Relaxed structures: CdHgSTe

Hydrostatic pressure was applied to CdHgSTe. The atoms and the lattice relaxed at each pressure.

CdHgSTe (P4/mmm), at 1.5 GPa, relaxed in PBEsol (Quantum ESPRESSO):
{"group": "P4/mmm", "cell": {"a": 4.019, "c": 5.79}, "sites": [["Cd", "1d", 0.5, 0.5, 0.5], ["Hg", "1a", 0, 0, 0], ["S", "1b", 0, 0, 0.5], ["Te", "1c", 0.5, 0.5, 0]]}

CdHgSTe (P4/mmm), at 3 GPa, relaxed in PBEsol (Quantum ESPRESSO):
{"group": "P4/mmm", "cell": {"a": 3.996, "c": 5.743}, "sites": [["Cd", "1d", 0.5, 0.5, 0.5], ["Hg", "1a", 0, 0, 0], ["S", "1b", 0, 0, 0.5], ["Te", "1c", 0.5, 0.5, 0]]}

CdHgSTe (P4/mmm), at 4.5 GPa, relaxed in PBEsol (Quantum ESPRESSO):
{"group": "P4/mmm", "cell": {"a": 3.976, "c": 5.702}, "sites": [["Cd", "1d", 0.5, 0.5, 0.5], ["Hg", "1a", 0, 0, 0], ["S", "1b", 0, 0, 0.5], ["Te", "1c", 0.5, 0.5, 0]]}
